Relaxed structures: Ga2Al3As2Sb3

In Ga2Al3As2Sb3, one Al atom in 12 (next to 3 As and 1 Sb) was replaced by In or Sn. All runs used one cell of 40 atoms, in which the atoms and the lattice relaxed.

Ga2Al3As2Sb3 (R3m), relaxed in BEEF-vdW (VASP):
{"group": "R3m", "cell": {"a": 4.291, "c": 52.483}, "sites": [["Al", "3a", 0, 0, 0.2015], ["Al", "3a", 0, 0, 0.3953], ["Al", "3a", 0, 0, 0.6047], ["As", "3a", 0, 0, 0.3479], ["As", "3a", 0, 0, 0.952], ["Ga", "3a", 0, 0, 0.0001], ["Ga", "3a", 0, 0, 0.7983], ["Sb", "3a", 0, 0, 0.15], ["Sb", "3a", 0, 0, 0.5532], ["Sb", "3a", 0, 0, 0.747]]}

Ga2Al3As2Sb3 (R3m), relaxed in r2SCAN+SOC (our DFT code):
{"group": "R3m", "cell": {"a": 4.225, "c": 51.732}, "sites": [["Al", "3a", 0, 0, 0.2013], ["Al", "3a", 0, 0, 0.3953], ["Al", "3a", 0, 0, 0.6049], ["As", "3a", 0, 0, 0.3477], ["As", "3a", 0, 0, 0.9522], ["Ga", "3a", 0, 0, 0], ["Ga", "3a", 0, 0, 0.7982], ["Sb", "3a", 0, 0, 0.1498], ["Sb", "3a", 0, 0, 0.5533], ["Sb", "3a", 0, 0, 0.7472]]}

Ga2Al3As2Sb3 (R3m), relaxed in HSE06 (our DFT code):
{"group": "R3m", "cell": {"a": 4.223, "c": 51.791}, "sites": [["Al", "3a", 0, 0, 0.3953], ["Al", "3a", 0, 0, 0.6045], ["Al", "3a", 0, 0, 0.7987], ["As", "3a", 0, 0, 0.0479], ["As", "3a", 0, 0, 0.6521], ["Ga", "3a", 0, 0, 0.0001], ["Ga", "3a", 0, 0, 0.2017], ["Sb", "3a", 0, 0, 0.2527], ["Sb", "3a", 0, 0, 0.4468], ["Sb", "3a", 0, 0, 0.8501]]}

Ga2Al3As2Sb3 (R3m), relaxed in HISS (our DFT code):
{"group": "R3m", "cell": {"a": 4.2, "c": 51.536}, "sites": [["Al", "3a", 0, 0, 0.3952], ["Al", "3a", 0, 0, 0.6045], ["Al", "3a", 0, 0, 0.7988], ["As", "3a", 0, 0, 0.0477], ["As", "3a", 0, 0, 0.6522], ["Ga", "3a", 0, 0, 0.0001], ["Ga", "3a", 0, 0, 0.2017], ["Sb", "3a", 0, 0, 0.2527], ["Sb", "3a", 0, 0, 0.4468], ["Sb", "3a", 0, 0, 0.8503]]}

Ga2Al3As2Sb3 (R3m), relaxed in LDA (CP2K):
{"group": "R3m", "cell": {"a": 4.182, "c": 51.123}, "sites": [["Al", "3a", 0, 0, 0.2013], ["Al", "3a", 0, 0, 0.3954], ["Al", "3a", 0, 0, 0.6048], ["As", "3a", 0, 0, 0.3478], ["As", "3a", 0, 0, 0.9521], ["Ga", "3a", 0, 0, 0.0001], ["Ga", "3a", 0, 0, 0.7983], ["Sb", "3a", 0, 0, 0.1498], ["Sb", "3a", 0, 0, 0.5531], ["Sb", "3a", 0, 0, 0.7472]]}

In substituting for Al (next to 3 As and 1 Sb) in Ga2Al3As2Sb3 (R3m), 1 in 12, relaxed in r2SCAN (our DFT code):
{"group": "R3m", "cell": {"a": 8.48, "c": 51.866}, "sites": [["Al", "3a", 0, 0, 0.7015], ["Al", "3a", 0, 0, 0.8964], ["Al", "9b", 0.167, 0.334, 0.4384], ["Al", "9b", 0.1672, 0.3344, 0.2287], ["Al", "9b", 0.1689, 0.3378, 0.034], ["As", "3a", 0, 0, 0.4522], ["As", "3a", 0, 0, 0.849], ["As", "9b", 0.0134, 0.5067, 0.4531], ["As", "9b", 0.1669, 0.3338, 0.1812], ["Ga", "3a", 0, 0, 0.2972], ["Ga", "3a", 0, 0, 0.4999], ["Ga", "9b", 0.0007, 0.5004, 0.2985], ["Ga", "9b", 0.0024, 0.5012, 0.5006], ["In", "3a", 0, 0, 0.1042], ["Sb", "3a", 0, 0, 0.0501], ["Sb", "3a", 0, 0, 0.2464], ["Sb", "3a", 0, 0, 0.65], ["Sb", "9b", 0.0011, 0.5006, 0.2475], ["Sb", "9b", 0.1667, 0.3334, 0.3867], ["Sb", "9b", 0.1678, 0.3357, 0.9826]]}

In substituting for Al (next to 3 As and 1 Sb) in Ga2Al3As2Sb3 (R3m), 1 in 12, relaxed in PBEsol (our DFT code):
{"group": "R3m", "cell": {"a": 8.459, "c": 51.725}, "sites": [["Al", "3a", 0, 0, 0.1038], ["Al", "3a", 0, 0, 0.2985], ["Al", "9b", 0.0004, 0.5002, 0.8948], ["Al", "9b", 0.0013, 0.5006, 0.1049], ["Al", "9b", 0.0048, 0.5024, 0.2993], ["As", "3a", 0, 0, 0.1512], ["As", "3a", 0, 0, 0.5478], ["As", "9b", 0.0005, 0.5003, 0.1524], ["As", "9b", 0.1731, 0.3462, 0.8802], ["Ga", "3a", 0, 0, 0.4999], ["Ga", "3a", 0, 0, 0.7029], ["Ga", "9b", 0.167, 0.334, 0.0349], ["Ga", "9b", 0.1677, 0.3355, 0.8326], ["In", "3a", 0, 0, 0.8958], ["Sb", "3a", 0, 0, 0.3499], ["Sb", "3a", 0, 0, 0.7536], ["Sb", "3a", 0, 0, 0.9499], ["Sb", "9b", 0.0001, 0.5001, 0.9465], ["Sb", "9b", 0.0025, 0.5013, 0.3507], ["Sb", "9b", 0.1673, 0.3345, 0.0859]]}

In substituting for Al (next to 3 As and 1 Sb) in Ga2Al3As2Sb3 (R3m), 1 in 12, relaxed in BEEF-vdW (VASP):
{"group": "R3m", "cell": {"a": 8.615, "c": 52.637}, "sites": [["Al", "3a", 0, 0, 0.7016], ["Al", "3a", 0, 0, 0.8964], ["Al", "9b", 0.1671, 0.3342, 0.4382], ["Al", "9b", 0.1672, 0.3344, 0.2286], ["Al", "9b", 0.1689, 0.3379, 0.0341], ["As", "3a", 0, 0, 0.452], ["As", "3a", 0, 0, 0.8492], ["As", "9b", 0.0145, 0.5072, 0.4529], ["As", "9b", 0.1669, 0.3338, 0.1813], ["Ga", "3a", 0, 0, 0.2972], ["Ga", "3a", 0, 0, 0.5], ["Ga", "9b", 0.0007, 0.5004, 0.2985], ["Ga", "9b", 0.0028, 0.5014, 0.5007], ["In", "3a", 0, 0, 0.104], ["Sb", "3a", 0, 0, 0.0498], ["Sb", "3a", 0, 0, 0.2462], ["Sb", "3a", 0, 0, 0.6503], ["Sb", "9b", 0.0012, 0.5006, 0.2473], ["Sb", "9b", 0.1667, 0.3334, 0.3866], ["Sb", "9b", 0.1679, 0.3359, 0.9828]]}

In substituting for Al (next to 3 As and 1 Sb) in Ga2Al3As2Sb3 (R3m), 1 in 12, relaxed in r2SCAN+SOC (our DFT code):
{"group": "R3m", "cell": {"a": 8.481, "c": 51.87}, "sites": [["Al", "3a", 0, 0, 0.7015], ["Al", "3a", 0, 0, 0.8962], ["Al", "9b", 0.167, 0.334, 0.4384], ["Al", "9b", 0.1672, 0.3344, 0.2286], ["Al", "9b", 0.1689, 0.3377, 0.034], ["As", "3a", 0, 0, 0.4522], ["As", "3a", 0, 0, 0.8489], ["As", "9b", 0.0134, 0.5067, 0.4531], ["As", "9b", 0.1669, 0.3338, 0.1811], ["Ga", "3a", 0, 0, 0.2972], ["Ga", "3a", 0, 0, 0.5], ["Ga", "9b", 0.0007, 0.5004, 0.2984], ["Ga", "9b", 0.0023, 0.5012, 0.5007], ["In", "3a", 0, 0, 0.1043], ["Sb", "3a", 0, 0, 0.0502], ["Sb", "3a", 0, 0, 0.2464], ["Sb", "3a", 0, 0, 0.6501], ["Sb", "9b", 0.0011, 0.5006, 0.2474], ["Sb", "9b", 0.1667, 0.3334, 0.3867], ["Sb", "9b", 0.1678, 0.3356, 0.9826]]}

In substituting for Al (next to 3 As and 1 Sb) in Ga2Al3As2Sb3 (R3m), 1 in 12, relaxed in HSE06 (our DFT code):
{"group": "R3m", "cell": {"a": 8.477, "c": 51.931}, "sites": [["Al", "3a", 0, 0, 0.7014], ["Al", "3a", 0, 0, 0.8964], ["Al", "9b", 0.167, 0.334, 0.4382], ["Al", "9b", 0.1672, 0.3344, 0.2287], ["Al", "9b", 0.1688, 0.3376, 0.034], ["As", "3a", 0, 0, 0.4521], ["As", "3a", 0, 0, 0.8491], ["As", "9b", 0.0131, 0.5065, 0.453], ["As", "9b", 0.1669, 0.3338, 0.1812], ["Ga", "3a", 0, 0, 0.2973], ["Ga", "3a", 0, 0, 0.4999], ["Ga", "9b", 0.0007, 0.5003, 0.2985], ["Ga", "9b", 0.0024, 0.5012, 0.5006], ["In", "3a", 0, 0, 0.1041], ["Sb", "3a", 0, 0, 0.0501], ["Sb", "3a", 0, 0, 0.2465], ["Sb", "3a", 0, 0, 0.6501], ["Sb", "9b", 0.0011, 0.5006, 0.2475], ["Sb", "9b", 0.1667, 0.3334, 0.3866], ["Sb", "9b", 0.1678, 0.3356, 0.9827]]}

In substituting for Al (next to 3 As and 1 Sb) in Ga2Al3As2Sb3 (R3m), 1 in 12, relaxed in HISS (our DFT code):
{"group": "R3m", "cell": {"a": 8.428, "c": 51.673}, "sites": [["Al", "3a", 0, 0, 0.1037], ["Al", "3a", 0, 0, 0.2986], ["Al", "9b", 0.0006, 0.5003, 0.8951], ["Al", "9b", 0.001, 0.5005, 0.1046], ["Al", "9b", 0.0042, 0.5021, 0.2994], ["As", "3a", 0, 0, 0.1511], ["As", "3a", 0, 0, 0.5477], ["As", "9b", 0.0005, 0.5002, 0.1522], ["As", "9b", 0.1729, 0.3458, 0.8802], ["Ga", "3a", 0, 0, 0.5001], ["Ga", "3a", 0, 0, 0.7027], ["Ga", "9b", 0.167, 0.334, 0.0349], ["Ga", "9b", 0.1678, 0.3356, 0.8328], ["In", "3a", 0, 0, 0.8959], ["Sb", "3a", 0, 0, 0.35], ["Sb", "3a", 0, 0, 0.7534], ["Sb", "3a", 0, 0, 0.9497], ["Sb", "9b", 0.0001, 0.5, 0.9467], ["Sb", "9b", 0.0023, 0.5011, 0.3508], ["Sb", "9b", 0.1672, 0.3344, 0.0858]]}

In substituting for Al (next to 3 As and 1 Sb) in Ga2Al3As2Sb3 (R3m), 1 in 12, relaxed in LDA (CP2K):
{"group": "R3m", "cell": {"a": 8.391, "c": 51.263}, "sites": [["Al", "3a", 0, 0, 0.2015], ["Al", "3a", 0, 0, 0.3964], ["Al", "9b", 0.1668, 0.3337, 0.9383], ["Al", "9b", 0.1673, 0.3345, 0.7287], ["Al", "9b", 0.1689, 0.3378, 0.534], ["As", "3a", 0, 0, 0.3489], ["As", "3a", 0, 0, 0.9521], ["As", "9b", 0.0132, 0.5066, 0.953], ["As", "9b", 0.1669, 0.3339, 0.6811], ["Ga", "3a", 0, 0, 0], ["Ga", "3a", 0, 0, 0.7972], ["Ga", "9b", 0.0006, 0.5003, 0.7985], ["Ga", "9b", 0.0021, 0.501, 0.0007], ["In", "3a", 0, 0, 0.6041], ["Sb", "3a", 0, 0, 0.1501], ["Sb", "3a", 0, 0, 0.55], ["Sb", "3a", 0, 0, 0.7464], ["Sb", "9b", 0.0011, 0.5005, 0.7475], ["Sb", "9b", 0.1667, 0.3334, 0.8866], ["Sb", "9b", 0.1679, 0.3358, 0.4826]]}

Sn substituting for Al (next to 3 As and 1 Sb) in Ga2Al3As2Sb3 (R3m), 1 in 12, relaxed in r2SCAN (our DFT code):
{"group": "R3m", "cell": {"a": 8.515, "c": 51.762}, "sites": [["Al", "3a", 0, 0, 0.1035], ["Al", "3a", 0, 0, 0.2987], ["Al", "9b", 0.0007, 0.5003, 0.1048], ["Al", "9b", 0.005, 0.5025, 0.2993], ["Al", "9b", 0.1671, 0.3342, 0.2285], ["As", "3a", 0, 0, 0.151], ["As", "3a", 0, 0, 0.5478], ["As", "9b", 0.0005, 0.5002, 0.1525], ["As", "9b", 0.1778, 0.3555, 0.8801], ["Ga", "3a", 0, 0, 0.4998], ["Ga", "3a", 0, 0, 0.7026], ["Ga", "9b", 0.1671, 0.3343, 0.035], ["Ga", "9b", 0.1681, 0.3362, 0.8322], ["Sb", "3a", 0, 0, 0.3501], ["Sb", "3a", 0, 0, 0.7536], ["Sb", "3a", 0, 0, 0.9498], ["Sb", "9b", 0.0004, 0.5002, 0.9469], ["Sb", "9b", 0.0016, 0.5008, 0.3508], ["Sb", "9b", 0.1674, 0.3348, 0.0861], ["Sn", "3a", 0, 0, 0.8945]]}

Sn substituting for Al (next to 3 As and 1 Sb) in Ga2Al3As2Sb3 (R3m), 1 in 12, relaxed in PBEsol (our DFT code):
{"group": "R3m", "cell": {"a": 8.489, "c": 51.635}, "sites": [["Al", "3a", 0, 0, 0.7012], ["Al", "3a", 0, 0, 0.8964], ["Al", "9b", 0.0017, 0.5009, 0.1049], ["Al", "9b", 0.1671, 0.3342, 0.2286], ["Al", "9b", 0.1697, 0.3394, 0.0339], ["As", "3a", 0, 0, 0.4522], ["As", "3a", 0, 0, 0.8489], ["As", "9b", 0.021, 0.5105, 0.4533], ["As", "9b", 0.167, 0.334, 0.1808], ["Ga", "3a", 0, 0, 0.2973], ["Ga", "3a", 0, 0, 0.5003], ["Ga", "9b", 0.0008, 0.5004, 0.2984], ["Ga", "9b", 0.0022, 0.5011, 0.5012], ["Sb", "3a", 0, 0, 0.0499], ["Sb", "3a", 0, 0, 0.2464], ["Sb", "3a", 0, 0, 0.6498], ["Sb", "9b", 0.0014, 0.5007, 0.2473], ["Sb", "9b", 0.167, 0.3341, 0.3866], ["Sb", "9b", 0.1676, 0.3351, 0.9825], ["Sn", "3a", 0, 0, 0.1051]]}

Sn substituting for Al (next to 3 As and 1 Sb) in Ga2Al3As2Sb3 (R3m), 1 in 12, relaxed in BEEF-vdW (VASP):
{"group": "R3m", "cell": {"a": 8.645, "c": 52.61}, "sites": [["Al", "3a", 0, 0, 0.2014], ["Al", "3a", 0, 0, 0.3967], ["Al", "9b", 0.0008, 0.5004, 0.6046], ["Al", "9b", 0.1672, 0.3344, 0.7287], ["Al", "9b", 0.1697, 0.3394, 0.5339], ["As", "3a", 0, 0, 0.3494], ["As", "3a", 0, 0, 0.952], ["As", "9b", 0.0216, 0.5108, 0.9532], ["As", "9b", 0.1671, 0.3342, 0.6812], ["Ga", "3a", 0, 0, 0.0002], ["Ga", "3a", 0, 0, 0.7972], ["Ga", "9b", 0.0008, 0.5004, 0.7985], ["Ga", "9b", 0.0027, 0.5014, 0.0013], ["Sb", "3a", 0, 0, 0.1501], ["Sb", "3a", 0, 0, 0.5493], ["Sb", "3a", 0, 0, 0.7461], ["Sb", "9b", 0.0014, 0.5007, 0.7472], ["Sb", "9b", 0.167, 0.3339, 0.8864], ["Sb", "9b", 0.1678, 0.3357, 0.4827], ["Sn", "3a", 0, 0, 0.6047]]}

Sn substituting for Al (next to 3 As and 1 Sb) in Ga2Al3As2Sb3 (R3m), 1 in 12, relaxed in r2SCAN+SOC (our DFT code):
{"group": "R3m", "cell": {"a": 8.513, "c": 51.752}, "sites": [["Al", "3a", 0, 0, 0.7013], ["Al", "3a", 0, 0, 0.8965], ["Al", "9b", 0.0008, 0.5004, 0.1048], ["Al", "9b", 0.167, 0.334, 0.2285], ["Al", "9b", 0.1692, 0.3383, 0.034], ["As", "3a", 0, 0, 0.4522], ["As", "3a", 0, 0, 0.8491], ["As", "9b", 0.0225, 0.5112, 0.4532], ["As", "9b", 0.1669, 0.3338, 0.1808], ["Ga", "3a", 0, 0, 0.2974], ["Ga", "3a", 0, 0, 0.5002], ["Ga", "9b", 0.0009, 0.5005, 0.2983], ["Ga", "9b", 0.003, 0.5015, 0.5011], ["Sb", "3a", 0, 0, 0.0502], ["Sb", "3a", 0, 0, 0.2464], ["Sb", "3a", 0, 0, 0.6499], ["Sb", "9b", 0.0015, 0.5008, 0.2472], ["Sb", "9b", 0.1668, 0.3337, 0.3865], ["Sb", "9b", 0.1675, 0.3349, 0.9825], ["Sn", "3a", 0, 0, 0.1055]]}

Sn substituting for Al (next to 3 As and 1 Sb) in Ga2Al3As2Sb3 (R3m), 1 in 12, relaxed in HSE06 (our DFT code):
{"group": "R3m", "cell": {"a": 8.514, "c": 51.762}, "sites": [["Al", "3a", 0, 0, 0.2013], ["Al", "3a", 0, 0, 0.3966], ["Al", "9b", 0.0002, 0.5001, 0.6045], ["Al", "9b", 0.1668, 0.3337, 0.7286], ["Al", "9b", 0.1683, 0.3365, 0.5342], ["As", "3a", 0, 0, 0.3492], ["As", "3a", 0, 0, 0.952], ["As", "9b", 0.0244, 0.5122, 0.9529], ["As", "9b", 0.1667, 0.3335, 0.6808], ["Ga", "3a", 0, 0, 0], ["Ga", "3a", 0, 0, 0.7977], ["Ga", "9b", 0.001, 0.5005, 0.7984], ["Ga", "9b", 0.0039, 0.502, 0.0008], ["Sb", "3a", 0, 0, 0.1499], ["Sb", "3a", 0, 0, 0.5511], ["Sb", "3a", 0, 0, 0.7466], ["Sb", "9b", 0.0017, 0.5008, 0.7472], ["Sb", "9b", 0.1667, 0.3335, 0.8863], ["Sb", "9b", 0.1671, 0.3343, 0.4827], ["Sn", "3a", 0, 0, 0.6064]]}

Sn substituting for Al (next to 3 As and 1 Sb) in Ga2Al3As2Sb3 (R3m), 1 in 12, relaxed in LDA (CP2K):
{"group": "R3m", "cell": {"a": 8.42, "c": 51.144}, "sites": [["Al", "3a", 0, 0, 0.1035], ["Al", "3a", 0, 0, 0.2988], ["Al", "9b", 0.0006, 0.5003, 0.1046], ["Al", "9b", 0.0052, 0.5026, 0.2993], ["Al", "9b", 0.1677, 0.3354, 0.2287], ["As", "3a", 0, 0, 0.1512], ["As", "3a", 0, 0, 0.5479], ["As", "9b", 0.0005, 0.5002, 0.1524], ["As", "9b", 0.1771, 0.3542, 0.8802], ["Ga", "3a", 0, 0, 0.4997], ["Ga", "3a", 0, 0, 0.7024], ["Ga", "9b", 0.1671, 0.3341, 0.0349], ["Ga", "9b", 0.1676, 0.3353, 0.8322], ["Sb", "3a", 0, 0, 0.3502], ["Sb", "3a", 0, 0, 0.7535], ["Sb", "3a", 0, 0, 0.9498], ["Sb", "9b", 0.0006, 0.5003, 0.947], ["Sb", "9b", 0.0012, 0.5006, 0.3508], ["Sb", "9b", 0.1673, 0.3346, 0.0861], ["Sn", "3a", 0, 0, 0.8947]]}
